SnSi4CGe4 (I-4m2)

The starting structure is that of SiGe (F-43m), with 1/5 of the Ge replaced by C and 1/5 of the Si replaced by Sn in one ordered arrangement.

Structure relaxed by r2SCAN in the program VASP. Relaxed separately: PBEsol (VASP) and the machine-learned potential MACE-MPA-0.

Computing times, on virtual CPUs of a shared Intel Xeon server
Method | k-points | One run
r2SCAN (VASP) | 8×8×8 | 5.8 min on 2 CPUs
PBEsol (VASP) | 8×8×8 | 3.1 min on 2 CPUs
TM (VASP) | 8×8×8 | 10 min on 2 CPUs
HSE06 (VASP) | 8×8×8 | 94 min on 16 CPUs
MACE-MPA-0 | n/a | under 1 s on 1 CPU
One run is the wall time to compute the 10-atom cell from scratch, at fixed geometry with those k-points, plus any analysis of its bands, orbitals and charges, which differs between methods. HSE06 (VASP) takes its exact exchange from every second k-point along each axis.

The formation energy's elemental references include diamond-cubic C. The density of states is a broadened average over interpolated bands, and can be 20% or more from the value at the Fermi level itself. The k-mesh alone can make changes of about 3% in the density of states, so its trend here is hardly resolved.

Property | r2SCAN | PBEsol | MACE-MPA-0
Formation energy (eV/atom) | 0.275 | 0.260 | 0.246
Volume per atom (Å³) | 19.96 | 19.81 | 20.31
Bulk modulus (GPa) | n/a | n/a | 75
Density of states at E_F (states/eV per atom) | 0.13 | 0.20 | n/a

It has no band gap in r2SCAN. It has none in HSE06 either.

At 0 K, MACE-MPA-0 finds no imaginary vibration in a supercell of 40 atoms. In r2SCAN it is unstable against its elements.

The crystal is tetragonal (I-4m2). Its primitive cell in JSON:
{"lattice_angstrom": [[-2.6975, 0.0, -2.6975], [2.6975, 0.0, -2.6975], [-2.6975, -13.7158, 0.0]], "species": ["C", "Si", "Si", "Si", "Si", "Ge", "Ge", "Ge", "Ge", "Sn"], "fractional": [[0.25, 0.25, 0.5], [0.7847, 0.2153, 0.4306], [0.2153, 0.7847, 0.5694], [0.6129, 0.3871, 0.7742], [0.3871, 0.6129, 0.2258], [0.6642, 0.8358, 0.6716], [0.0623, 0.4377, 0.8755], [0.4377, 0.0623, 0.1245], [0.8358, 0.6642, 0.3284], [0.0, 0.0, 0.0]]}